Computed properties of Fe6GeAs (R-3m)

Fe6GeAs was derived from Ru6GeSi (R-3m; itself made from Mn3Ge by substitution) by replacing Si by As, then replacing Ru by Fe.

We optimised the atoms and lattice with plane-wave PBEsol in VASP, keeping the symmetry. For comparison we relaxed it with the machine-learned potential PET-OMat-S.

Computing times, on virtual CPUs of a shared server
Method | k-points | One run
PBEsol (VASP) | 10×10×10 | 3.8 min on 6 CPUs
PET-OMat-S | n/a | under 1 s on 1 CPU
One run is the wall time to compute the 8-atom cell from scratch, at fixed geometry with those k-points, plus any analysis of its bands, orbitals and charges, which differs between methods.

The density of states is a broadened average over interpolated bands, and can be 20% or more from the value at the Fermi level itself. The spins were started parallel, and another order may lie lower.

Property | PBEsol | PET-OMat-S
Formation energy (eV/atom) | −0.134 | −0.072
Spin moment per atom (μB) | 1.23 | n/a
Volume per atom (Å³) | 11.14 | 11.60
Bulk modulus (GPa) | n/a | 160
Density of states at E_F (states/eV per atom) | 0.73 | n/a

It has no band gap in PBEsol, and the states at the Fermi level are mainly Fe d.

At 0 K, PET-OMat-S finds no imaginary vibration in a supercell of 64 atoms.

The crystal is trigonal (R-3m). Its primitive cell in JSON:
{"lattice_angstrom": [[-3.98, 0.0, 0.0], [1.99, -3.4467, 0.0], [1.99, 1.1489, 6.4965]], "species": ["As", "Ge", "Fe", "Fe", "Fe", "Fe", "Fe", "Fe"], "fractional": [[0.0, 0.5, 0.5], [0.0, 0.0, 0.0], [0.7534, 0.3767, 0.1301], [0.2533, 0.1266, 0.3799], [0.4955, 0.7477, 0.2432], [0.7467, 0.8734, 0.6201], [0.2466, 0.6233, 0.8699], [0.5045, 0.2523, 0.7568]]}